MgSc2Pd3 (P-3m1)

The starting structure is a calculated one from the Alexandria database (agm005722868).

r2SCAN: meta-GGA DFT (VASP), gave the structure
PBEsol: plane-wave DFT (Quantum ESPRESSO), relaxed for itself
MACE-MPA-0: machine-learned potential, relaxed for itself

Computing times, on virtual CPUs of a shared Intel Xeon server
Method | k-points | One run
r2SCAN (VASP) | 8×8×3 | not given
PBEsol (Quantum ESPRESSO) | 8×8×3 | 3.1 min on 8 CPUs
MACE-MPA-0 | n/a | under 1 s on 1 CPU
One run is the wall time to compute the 12-atom cell from scratch, at fixed geometry with those k-points, plus any analysis of its bands, orbitals and charges, which differs between methods.

The density of states is a broadened average over interpolated bands, and can be 20% or more from the value at the Fermi level itself.

data_MgSc2Pd3
_symmetry_space_group_name_H-M 'P-3m1'
_symmetry_Int_Tables_number 164
_cell_length_a 4.611
_cell_length_b 4.611
_cell_length_c 11.245
_cell_angle_alpha 90
_cell_angle_beta 90
_cell_angle_gamma 120
loop_
_atom_site_label
_atom_site_fract_x
_atom_site_fract_y
_atom_site_fract_z
Mg1 0.6667 0.3333 0.3333
Sc1 0 0 0
Sc2 0 0 0.5
Sc3 0.3333 0.6667 0.1742
Pd1 0 0 0.2501
Pd2 0.3333 0.6667 0.4201
Pd3 0.6667 0.3333 0.0796

At 0 K, MACE-MPA-0 finds no imaginary vibration in a supercell of 48 atoms.

Formation energy (eV/atom): r2SCAN gives −0.876, PBEsol gives −0.854, MACE-MPA-0 gives −0.858
Volume per atom (Å³): r2SCAN gives 17.26, PBEsol gives 16.82, MACE-MPA-0 gives 17.54
Bulk modulus (GPa): MACE-MPA-0 gives 93
Density of states within 0.4 eV of E_F (states/eV per atom): r2SCAN gives 0.55, PBEsol gives 0.58

It has no band gap in r2SCAN, and the states at the Fermi level are mainly Sc d, Pd d and Pd p.